Computed properties of ZnHg2SSe2 (Cmc21)

This crystal was modelled from CdHg2SSe2 (Cmc21) by replacing Cd by Zn.

Structure relaxed by r2SCAN in our DFT code. Also run on that structure: the hybrid HSE06 (VASP).

Computing times, on virtual CPUs of a shared AMD EPYC server
Method | k-points | One run
r2SCAN (our DFT code) | 4×4×4 | 1.8 min on 1 CPU
TM (VASP) | 4×4×4 | not given
mBJ (VASP) | 4×4×4 | not given
r2SCANh (our DFT code) | 2×2×2 | 67 s on 1 CPU
HSE06 (VASP) | 2×2×2 | not given
One run is the wall time to compute the 12-atom cell from scratch, at fixed geometry with those k-points, plus any analysis of its bands, orbitals and charges, which differs between methods.

Spin-orbit coupling is left out of the properties listed below, though the crystal holds Hg. The formation energy's elemental references include the S8 molecule. For the thermal conductivity, force constants were fitted to randomly displaced supercells, with k-meshes of their own, for the phonons' Boltzmann equation with three-phonon, four-phonon and isotope scattering. The crystal is perfect, ordered and at its 0 K volume, and conduction and scattering by electrons are left out. With r2SCAN or PBEsol, half of about 90 measured crystals came within a fifth and nine in ten within a factor of 2, not counting the softest and most anharmonic, for which no value is given. Heat that tunnels between modes is added, by Wigner's formula. Where a gap was too narrow for Born charges, long-range dipole forces are left out, which in tests changed a value by up to about 10%. Where vibrations are sensitive to thermal motion, as here, PBEsol has typically come out a sixth too low. A random alloy can conduct several times less than an ordered one, and tens of times less if its masses differ widely. A learned potential lacks long-range dipole forces, and is typically 10 to 25% from DFT.

Method | Band gap (eV) | Formation energy (eV/atom) | Volume per atom (Å³) | Mean lattice thermal conductivity at 300 K (W/(m K))
r2SCAN | 0.25 | −0.459 | 25.79 | 0.741
HSE06 | 0.82 | n/a | n/a | n/a

The r2SCAN gap is so narrow that the bands may be crossed or inverted. PBEsol in our DFT code disagrees on the mean lattice thermal conductivity at 300 K, giving 1.133 W/(m K). Local-orbital rev-vdW-DF2 in the program CP2K disagrees on the band gap, giving 0.00 eV.

At 0 K, r2SCAN finds no imaginary vibration at the zone centre.

The crystal is orthorhombic, Cmc21 (No. 36), with a = 12.595 Å, b = 7.229 Å, c = 6.798 Å. Its sites are S 4a (0, 0.641, 0.361); Se 8b (0.1547, 0.179, 0.393); Zn 4a (0, 0.648, 0.016); Hg 8b (0.3412, 0.324, 0.499).